Relaxed structures: HgZnSSe

Films of HgZnSSe with (11-20) faces were cut to different thicknesses. Each has the bulk's composition, and bare surfaces. Indices refer to the conventional cell of the ordered crystal (R3m). The in-plane lattice was held at the bulk's, and all atoms relaxed.

HgZnSSe (R3m), relaxed in r2SCAN (VASP):
{"group": "R3m", "cell": {"a": 4.054, "c": 20.457}, "sites": [["Hg", "3a", 0, 0, 0.0075], ["S", "3a", 0, 0, 0.1309], ["Se", "3a", 0, 0, 0.6154], ["Zn", "3a", 0, 0, 0.4962]]}

The (11-20) surface of HgZnSSe (R3m), 4.0 Å film, relaxed in r2SCAN (VASP):
8
Lattice="7.2098 0.0077 0 -2.2858 6.638 0 0 0 15.0163" pbc="T T F"
Se -0.791 5.762 6.108
S 3.72 2.306 6.564
Zn 3.417 0.121 7.158
Hg 5.876 3.445 7.193
Hg 7.019 0.126 7.823
Zn 2.274 3.44 7.859
S 2.577 5.625 8.453
Se 0.352 2.443 8.909

The (11-20) surface of HgZnSSe (R3m), 4.0 Å film, relaxed in PBEsol (VASP):
8
Lattice="7.1508 0 0 -2.2742 6.6042 0 0 0 15.0163" pbc="T T F"
Se -0.799 5.731 6.109
S 3.688 2.292 6.548
Zn 3.396 0.115 7.157
Hg 5.824 3.42 7.192
Hg 6.961 0.118 7.825
Zn 2.259 3.417 7.859
S 2.551 5.594 8.468
Se 0.338 2.429 8.907

The (11-20) surface of HgZnSSe (R3m), 6.0 Å film, relaxed in r2SCAN (VASP):
12
Lattice="7.2098 0.0077 0 -2.2858 6.638 0 0 0 17.0327" pbc="T T F"
Se -0.883 5.914 6.14
S 3.547 2.32 6.547
Hg 5.695 3.497 6.73
Zn 3.498 0.08 7.014
Se 0.237 2.528 8.516
Zn 2.594 3.208 8.516
S 2.606 5.646 8.516
Hg -1.981 6.527 8.516
Zn 3.498 0.08 10.019
Hg 5.695 3.497 10.303
S 3.547 2.32 10.485
Se -0.883 5.914 10.893

The (11-20) surface of HgZnSSe (R3m), 6.0 Å film, relaxed in PBEsol (VASP):
12
Lattice="7.1508 0 0 -2.2742 6.6042 0 0 0 17.0327" pbc="T T F"
Se -0.898 5.891 6.156
S 3.517 2.315 6.544
Hg 5.666 3.47 6.764
Zn 3.463 0.088 7.033
Se 0.244 2.493 8.516
Zn 2.592 3.181 8.516
S 2.583 5.607 8.516
Hg -2.012 6.467 8.516
Zn 3.463 0.088 9.999
Hg 5.666 3.47 10.269
S 3.517 2.315 10.489
Se -0.898 5.891 10.877

The (11-20) surface of HgZnSSe (R3m), 8.1 Å film, relaxed in r2SCAN (VASP):
16
Lattice="7.2098 0.0077 0 -2.2858 6.638 0 0 0 19.049" pbc="T T F"
Se -0.836 5.852 5.997
S 3.594 2.364 6.625
Hg 5.792 3.506 6.935
Zn 3.386 0.133 7.105
Hg 4.892 6.6 8.04
Zn 2.575 3.268 8.482
S 2.512 5.687 8.551
Se 0.243 2.495 8.697
Se -0.9 5.814 10.352
S 3.655 2.368 10.498
Zn 1.432 6.587 10.567
Hg 6.035 3.281 11.009
Zn 2.243 3.452 11.944
Hg 6.935 0.187 12.114
S 2.451 5.683 12.424
Se 0.307 2.533 13.052

The (11-20) surface of HgZnSSe (R3m), 8.1 Å film, relaxed in PBEsol (VASP):
16
Lattice="7.1508 0 0 -2.2742 6.6042 0 0 0 19.049" pbc="T T F"
Se -0.852 5.835 6.008
S 3.553 2.353 6.629
Hg 5.732 3.494 6.942
Zn 3.357 0.129 7.119
Hg 4.866 6.536 8.087
Zn 2.565 3.243 8.501
S 2.491 5.649 8.557
Se 0.233 2.48 8.689
Se -0.904 5.782 10.36
S 3.628 2.347 10.492
Zn 1.428 6.545 10.548
Hg 6.003 3.234 10.962
Zn 2.219 3.431 11.93
Hg 6.869 0.191 12.107
S 2.416 5.655 12.42
Se 0.286 2.532 13.041
